Relaxed structures: NbW7

Hydrostatic pressure was applied to NbW7. The atoms and the lattice relaxed at each pressure.

NbW7 (P4/mmm), relaxed in OFR2 (VASP):
{"group": "P4/mmm", "cell": {"a": 4.487, "c": 6.336}, "sites": [["Nb", "1a", 0, 0, 0], ["W", "1b", 0, 0, 0.5], ["W", "1c", 0.5, 0.5, 0], ["W", "1d", 0.5, 0.5, 0.5], ["W", "4i", 0, 0.5, 0.2518]]}

NbW7 (P4/mmm), relaxed in HISS+SOC (our DFT code):
{"group": "P4/mmm", "cell": {"a": 4.491, "c": 6.346}, "sites": [["Nb", "1a", 0, 0, 0], ["W", "1b", 0, 0, 0.5], ["W", "1c", 0.5, 0.5, 0], ["W", "1d", 0.5, 0.5, 0.5], ["W", "4i", 0, 0.5, 0.252]]}

NbW7 (P4/mmm), at 4 GPa, relaxed in r2SCAN (our DFT code):
{"group": "P4/mmm", "cell": {"a": 4.483, "c": 6.33}, "sites": [["Nb", "1a", 0, 0, 0], ["W", "1b", 0, 0, 0.5], ["W", "1c", 0.5, 0.5, 0], ["W", "1d", 0.5, 0.5, 0.5], ["W", "4i", 0, 0.5, 0.2519]]}

NbW7 (P4/mmm), at 4 GPa, relaxed in PBEsol (our DFT code):
{"group": "P4/mmm", "cell": {"a": 4.46, "c": 6.298}, "sites": [["Nb", "1a", 0, 0, 0], ["W", "1b", 0, 0, 0.5], ["W", "1c", 0.5, 0.5, 0], ["W", "1d", 0.5, 0.5, 0.5], ["W", "4i", 0, 0.5, 0.2515]]}

NbW7 (P4/mmm), at 4 GPa, relaxed in OFR2 (VASP):
{"group": "P4/mmm", "cell": {"a": 4.468, "c": 6.308}, "sites": [["Nb", "1a", 0, 0, 0], ["W", "1b", 0, 0, 0.5], ["W", "1c", 0.5, 0.5, 0], ["W", "1d", 0.5, 0.5, 0.5], ["W", "4i", 0, 0.5, 0.2516]]}

NbW7 (P4/mmm), at 4 GPa, relaxed in r2SCAN+SOC (our DFT code):
{"group": "P4/mmm", "cell": {"a": 4.484, "c": 6.333}, "sites": [["Nb", "1a", 0, 0, 0], ["W", "1b", 0, 0, 0.5], ["W", "1c", 0.5, 0.5, 0], ["W", "1d", 0.5, 0.5, 0.5], ["W", "4i", 0, 0.5, 0.2519]]}

NbW7 (P4/mmm), at 4 GPa, relaxed in HSE06 (our DFT code):
{"group": "P4/mmm", "cell": {"a": 4.475, "c": 6.32}, "sites": [["Nb", "1a", 0, 0, 0], ["W", "1b", 0, 0, 0.5], ["W", "1c", 0.5, 0.5, 0], ["W", "1d", 0.5, 0.5, 0.5], ["W", "4i", 0, 0.5, 0.2518]]}

NbW7 (P4/mmm), at 4 GPa, relaxed in HISS+SOC (our DFT code):
{"group": "P4/mmm", "cell": {"a": 4.473, "c": 6.32}, "sites": [["Nb", "1a", 0, 0, 0], ["W", "1b", 0, 0, 0.5], ["W", "1c", 0.5, 0.5, 0], ["W", "1d", 0.5, 0.5, 0.5], ["W", "4i", 0, 0.5, 0.2519]]}

NbW7 (P4/mmm), at 8 GPa, relaxed in r2SCAN (our DFT code):
{"group": "P4/mmm", "cell": {"a": 4.465, "c": 6.304}, "sites": [["Nb", "1a", 0, 0, 0], ["W", "1b", 0, 0, 0.5], ["W", "1c", 0.5, 0.5, 0], ["W", "1d", 0.5, 0.5, 0.5], ["W", "4i", 0, 0.5, 0.2517]]}

NbW7 (P4/mmm), at 8 GPa, relaxed in PBEsol (our DFT code):
{"group": "P4/mmm", "cell": {"a": 4.442, "c": 6.273}, "sites": [["Nb", "1a", 0, 0, 0], ["W", "1b", 0, 0, 0.5], ["W", "1c", 0.5, 0.5, 0], ["W", "1d", 0.5, 0.5, 0.5], ["W", "4i", 0, 0.5, 0.2514]]}

NbW7 (P4/mmm), at 8 GPa, relaxed in OFR2 (VASP):
{"group": "P4/mmm", "cell": {"a": 4.45, "c": 6.283}, "sites": [["Nb", "1a", 0, 0, 0], ["W", "1b", 0, 0, 0.5], ["W", "1c", 0.5, 0.5, 0], ["W", "1d", 0.5, 0.5, 0.5], ["W", "4i", 0, 0.5, 0.2515]]}

NbW7 (P4/mmm), at 8 GPa, relaxed in r2SCAN+SOC (our DFT code):
{"group": "P4/mmm", "cell": {"a": 4.465, "c": 6.306}, "sites": [["Nb", "1a", 0, 0, 0], ["W", "1b", 0, 0, 0.5], ["W", "1c", 0.5, 0.5, 0], ["W", "1d", 0.5, 0.5, 0.5], ["W", "4i", 0, 0.5, 0.2518]]}

NbW7 (P4/mmm), at 8 GPa, relaxed in HSE06 (our DFT code):
{"group": "P4/mmm", "cell": {"a": 4.457, "c": 6.295}, "sites": [["Nb", "1a", 0, 0, 0], ["W", "1b", 0, 0, 0.5], ["W", "1c", 0.5, 0.5, 0], ["W", "1d", 0.5, 0.5, 0.5], ["W", "4i", 0, 0.5, 0.2518]]}

NbW7 (P4/mmm), at 8 GPa, relaxed in HISS+SOC (our DFT code):
{"group": "P4/mmm", "cell": {"a": 4.456, "c": 6.295}, "sites": [["Nb", "1a", 0, 0, 0], ["W", "1b", 0, 0, 0.5], ["W", "1c", 0.5, 0.5, 0], ["W", "1d", 0.5, 0.5, 0.5], ["W", "4i", 0, 0.5, 0.2518]]}

NbW7 (P4/mmm), at 12 GPa, relaxed in r2SCAN (our DFT code):
{"group": "P4/mmm", "cell": {"a": 4.447, "c": 6.279}, "sites": [["Nb", "1a", 0, 0, 0], ["W", "1b", 0, 0, 0.5], ["W", "1c", 0.5, 0.5, 0], ["W", "1d", 0.5, 0.5, 0.5], ["W", "4i", 0, 0.5, 0.2516]]}

NbW7 (P4/mmm), at 12 GPa, relaxed in PBEsol (our DFT code):
{"group": "P4/mmm", "cell": {"a": 4.425, "c": 6.249}, "sites": [["Nb", "1a", 0, 0, 0], ["W", "1b", 0, 0, 0.5], ["W", "1c", 0.5, 0.5, 0], ["W", "1d", 0.5, 0.5, 0.5], ["W", "4i", 0, 0.5, 0.2513]]}

NbW7 (P4/mmm), at 12 GPa, relaxed in OFR2 (VASP):
{"group": "P4/mmm", "cell": {"a": 4.433, "c": 6.258}, "sites": [["Nb", "1a", 0, 0, 0], ["W", "1b", 0, 0, 0.5], ["W", "1c", 0.5, 0.5, 0], ["W", "1d", 0.5, 0.5, 0.5], ["W", "4i", 0, 0.5, 0.2514]]}

NbW7 (P4/mmm), at 12 GPa, relaxed in r2SCAN+SOC (our DFT code):
{"group": "P4/mmm", "cell": {"a": 4.448, "c": 6.281}, "sites": [["Nb", "1a", 0, 0, 0], ["W", "1b", 0, 0, 0.5], ["W", "1c", 0.5, 0.5, 0], ["W", "1d", 0.5, 0.5, 0.5], ["W", "4i", 0, 0.5, 0.2516]]}

NbW7 (P4/mmm), at 12 GPa, relaxed in HSE06 (our DFT code):
{"group": "P4/mmm", "cell": {"a": 4.441, "c": 6.271}, "sites": [["Nb", "1a", 0, 0, 0], ["W", "1b", 0, 0, 0.5], ["W", "1c", 0.5, 0.5, 0], ["W", "1d", 0.5, 0.5, 0.5], ["W", "4i", 0, 0.5, 0.2517]]}

NbW7 (P4/mmm), at 12 GPa, relaxed in HISS+SOC (our DFT code):
{"group": "P4/mmm", "cell": {"a": 4.439, "c": 6.272}, "sites": [["Nb", "1a", 0, 0, 0], ["W", "1b", 0, 0, 0.5], ["W", "1c", 0.5, 0.5, 0], ["W", "1d", 0.5, 0.5, 0.5], ["W", "4i", 0, 0.5, 0.2518]]}

NbW7 (P4/mmm), at 16 GPa, relaxed in r2SCAN (our DFT code):
{"group": "P4/mmm", "cell": {"a": 4.431, "c": 6.255}, "sites": [["Nb", "1a", 0, 0, 0], ["W", "1b", 0, 0, 0.5], ["W", "1c", 0.5, 0.5, 0], ["W", "1d", 0.5, 0.5, 0.5], ["W", "4i", 0, 0.5, 0.2515]]}

NbW7 (P4/mmm), at 16 GPa, relaxed in PBEsol (our DFT code):
{"group": "P4/mmm", "cell": {"a": 4.408, "c": 6.226}, "sites": [["Nb", "1a", 0, 0, 0], ["W", "1b", 0, 0, 0.5], ["W", "1c", 0.5, 0.5, 0], ["W", "1d", 0.5, 0.5, 0.5], ["W", "4i", 0, 0.5, 0.2512]]}

NbW7 (P4/mmm), at 16 GPa, relaxed in OFR2 (VASP):
{"group": "P4/mmm", "cell": {"a": 4.416, "c": 6.235}, "sites": [["Nb", "1a", 0, 0, 0], ["W", "1b", 0, 0, 0.5], ["W", "1c", 0.5, 0.5, 0], ["W", "1d", 0.5, 0.5, 0.5], ["W", "4i", 0, 0.5, 0.2513]]}

NbW7 (P4/mmm), at 16 GPa, relaxed in r2SCAN+SOC (our DFT code):
{"group": "P4/mmm", "cell": {"a": 4.431, "c": 6.258}, "sites": [["Nb", "1a", 0, 0, 0], ["W", "1b", 0, 0, 0.5], ["W", "1c", 0.5, 0.5, 0], ["W", "1d", 0.5, 0.5, 0.5], ["W", "4i", 0, 0.5, 0.2515]]}

NbW7 (P4/mmm), at 16 GPa, relaxed in HSE06 (our DFT code):
{"group": "P4/mmm", "cell": {"a": 4.425, "c": 6.247}, "sites": [["Nb", "1a", 0, 0, 0], ["W", "1b", 0, 0, 0.5], ["W", "1c", 0.5, 0.5, 0], ["W", "1d", 0.5, 0.5, 0.5], ["W", "4i", 0, 0.5, 0.2516]]}

NbW7 (P4/mmm), at 16 GPa, relaxed in HISS+SOC (our DFT code):
{"group": "P4/mmm", "cell": {"a": 4.423, "c": 6.249}, "sites": [["Nb", "1a", 0, 0, 0], ["W", "1b", 0, 0, 0.5], ["W", "1c", 0.5, 0.5, 0], ["W", "1d", 0.5, 0.5, 0.5], ["W", "4i", 0, 0.5, 0.2517]]}
